Relaxed structures: Bi3SbS2Te4

In Bi3SbS2Te4, one Sb atom in 4 was replaced by P or Ge. All runs used one cell of 40 atoms, in which the atoms and the lattice relaxed.

Bi3SbS2Te4 (Pm), relaxed in r2SCAN+D3(BJ):
{"group": "Pm", "cell": {"a": 7.3, "b": 4.242, "c": 10.474, "beta": 102.19}, "sites": [["Bi", "1a", 0.4054, 0, 0.206], ["Bi", "1a", 0.6249, 0, 0.811], ["Bi", "1b", 0.8939, 0.5, 0.1774], ["S", "1a", 0.7683, 0, 0.3149], ["S", "1a", 0.9926, 0, 0.0074], ["Sb", "1b", 0.0942, 0.5, 0.8197], ["Te", "1a", 0.2124, 0, 0.6593], ["Te", "1b", 0.2812, 0.5, 0.375], ["Te", "1b", 0.495, 0.5, 0.9983], ["Te", "1b", 0.7322, 0.5, 0.6311]]}

Bi3SbS2Te4 (Pm), relaxed in rVV10:
{"group": "Pm", "cell": {"a": 7.451, "b": 4.33, "c": 10.402, "beta": 102.55}, "sites": [["Bi", "1a", 0.4056, 0, 0.2077], ["Bi", "1a", 0.622, 0, 0.8034], ["Bi", "1b", 0.895, 0.5, 0.1837], ["S", "1a", 0.7699, 0, 0.3237], ["S", "1a", 0.9951, 0, 0.0103], ["Sb", "1b", 0.0932, 0.5, 0.8185], ["Te", "1a", 0.208, 0, 0.6519], ["Te", "1b", 0.2838, 0.5, 0.3819], ["Te", "1b", 0.4961, 0.5, 0.9974], ["Te", "1b", 0.7312, 0.5, 0.6214]]}

P substituting for Sb in Bi3SbS2Te4 (Pm), 1 in 4, relaxed in r2SCAN+D3(BJ):
40
Lattice="4.932 0 10.2923 -7.2339 8.5987 -0.0806 -7.2339 -8.5987 -0.0806" pbc="T T T"
S -7.227 -4.018 -0.012
S -7.227 8.318 -0.012
S -7.236 -0.259 0.055
S -7.236 4.558 0.055
Bi -8.338 -2.108 1.738
Bi -1.104 -2.191 1.818
Bi -8.463 2.15 1.833
Bi -1.335 2.15 1.833
Bi -12.025 0.025 1.939
Bi -4.791 -4.324 2.02
Bi -4.786 0.026 2.048
Bi -4.786 4.274 2.048
S -9.615 0.134 3.136
S -2.382 -4.433 3.216
S -2.385 0.153 3.198
S -2.385 4.147 3.198
Te -6.082 -6.449 3.71
Te -5.955 -2.166 3.791
Te -6.024 2.15 3.808
Te -5.955 6.466 3.791
Te -3.413 -6.449 6.353
Te -3.247 2.15 6.415
Te -3.403 -2.183 6.508
Te -3.403 6.482 6.508
Te -7.317 -4.433 6.636
Te -7.199 0.002 6.682
Te -0.083 0.134 6.716
Te -7.199 4.298 6.682
P -1.134 2.15 7.88
Sb -8.407 2.15 8.136
Bi -4.714 -4.354 8.181
Bi -4.596 -0.008 8.238
Bi -4.596 4.307 8.238
Bi 2.52 0.055 8.261
Sb -1.311 -2.169 8.66
Sb -1.311 6.469 8.66
Te -5.929 2.15 10.143
Te -5.887 -2.158 10.164
Te 1.347 -2.141 10.244
Te 1.138 2.15 10.187

P substituting for Sb in Bi3SbS2Te4 (Pm), 1 in 4, relaxed in rVV10:
40
Lattice="5.0254 0 10.1842 -7.4059 8.6933 -0.063 -7.4059 -8.6933 -0.063" pbc="T T T"
S -7.418 -4.14 -0.02
S -7.418 8.487 -0.02
S -7.434 -0.163 0.114
S -7.434 4.51 0.114
Bi -1.162 -2.242 1.846
Bi -8.568 -2.104 1.783
Bi -8.648 2.173 1.859
Bi -1.373 2.173 1.864
Bi -4.917 -4.361 2.045
Bi -12.323 0.014 1.982
Bi -4.905 0.022 2.083
Bi -4.905 4.325 2.083
S -9.87 0.085 3.218
S -2.464 -4.432 3.281
S -2.457 0.118 3.266
S -2.457 4.229 3.266
Te -6.229 -6.52 3.762
Te -6.159 -2.193 3.852
Te -6.172 2.173 3.882
Te -6.159 6.539 3.852
Te -3.487 -6.52 6.234
Te -3.477 -2.204 6.328
Te -3.336 2.173 6.291
Te -3.477 6.551 6.328
Te -7.503 -4.461 6.507
Te -7.393 -0.016 6.575
Te -0.097 0.115 6.57
Te -7.393 4.363 6.575
P -1.169 2.173 7.79
Bi -4.803 -4.392 8.078
Bi -4.679 -0.012 8.143
Bi 2.603 0.045 8.141
Sb -8.639 2.173 8.124
Bi -4.679 4.358 8.143
Sb -8.737 -2.135 8.409
Sb -1.331 -2.212 8.472
Te -6.067 -2.186 10.069
Te 1.338 -2.16 10.132
Te -6.075 2.173 10.063
Te 1.144 2.173 10.08

Ge substituting for Sb in Bi3SbS2Te4 (Pm), 1 in 4, relaxed in r2SCAN+D3(BJ):
40
Lattice="4.9511 0 10.1792 -7.2566 8.5669 -0.0821 -7.2566 -8.5669 -0.0821" pbc="T T T"
Te -10.868 -2.147 -0.114
Te -3.612 -2.137 -0.032
S -7.268 -0.273 0.007
S -7.268 4.556 0.007
S -7.245 -4.063 0.069
S -7.245 8.347 0.069
Bi -8.349 -2.173 1.701
Bi -1.093 -2.11 1.783
Bi -8.519 2.142 1.825
Bi -1.288 2.142 1.82
Bi -12.058 0.026 1.95
Bi -4.802 -4.31 2.032
Bi -4.788 0.017 2.041
Bi -4.788 4.266 2.041
S -9.648 0.145 3.131
S -2.392 -4.429 3.214
S -2.405 0.146 3.21
S -2.405 4.138 3.21
Te -6.135 -6.425 3.758
Te -5.978 -2.15 3.788
Te -6.104 2.142 3.781
Te -5.978 6.433 3.788
Te -3.459 -6.425 6.218
Te -3.369 2.142 6.296
Te -3.37 -2.139 6.369
Te -3.37 6.422 6.369
Te -7.245 -0.016 6.531
Te -7.245 4.299 6.531
Te -7.286 -4.306 6.569
Te -0.03 0.023 6.651
Sb -8.435 2.142 7.982
Ge -1.157 2.142 8.028
Bi -4.683 -4.302 8.06
Bi -4.629 0.023 8.068
Bi 2.574 0.018 8.142
Bi -4.629 4.261 8.068
Sb -1.269 -2.083 8.487
Sb -1.269 6.367 8.487
Te -5.996 2.142 10.006
Te 1.212 2.142 10.082

Ge substituting for Sb in Bi3SbS2Te4 (Pm), 1 in 4, relaxed in rVV10:
40
Lattice="4.9973 0 10.1203 -7.4191 8.6556 -0.0356 -7.4191 -8.6556 -0.0356" pbc="T T T"
S -7.447 -4.226 0.125
S -7.465 -0.153 0.073
S -7.465 4.481 0.073
S -0.028 -0.101 0.16
Bi -8.568 -2.169 1.771
Bi -1.149 -2.159 1.806
Bi -8.672 2.164 1.885
Bi -1.299 2.164 1.861
Bi -12.338 0.019 2.04
Bi -4.919 -4.347 2.075
Bi -4.894 0.012 2.092
Bi -4.894 4.315 2.092
S -9.878 0.088 3.25
S -2.459 -4.416 3.285
S -2.475 0.079 3.301
S -2.475 4.249 3.301
Te -6.26 -6.492 3.849
Te -6.172 -2.165 3.869
Te -6.229 2.164 3.874
Te -6.172 6.493 3.869
Te -3.573 -6.492 6.186
Te -3.519 -2.162 6.249
Te -3.519 6.49 6.249
Te -3.482 2.164 6.261
Te -7.507 -4.361 6.537
Te -7.476 -0.014 6.516
Te -7.476 4.342 6.516
Te -0.088 0.033 6.573
Bi -4.809 -4.34 8.044
Bi -4.739 0.016 8.064
Bi 2.61 0.012 8.079
Sb -8.692 2.164 8.103
Ge -1.242 2.164 8.099
Bi -4.739 4.311 8.064
Sb -8.724 -2.212 8.284
Sb -1.305 -2.116 8.32
Te -6.175 2.164 10.025
Te 1.188 2.164 10.041
Te -6.146 -2.168 10.059
Te 1.273 -2.16 10.095
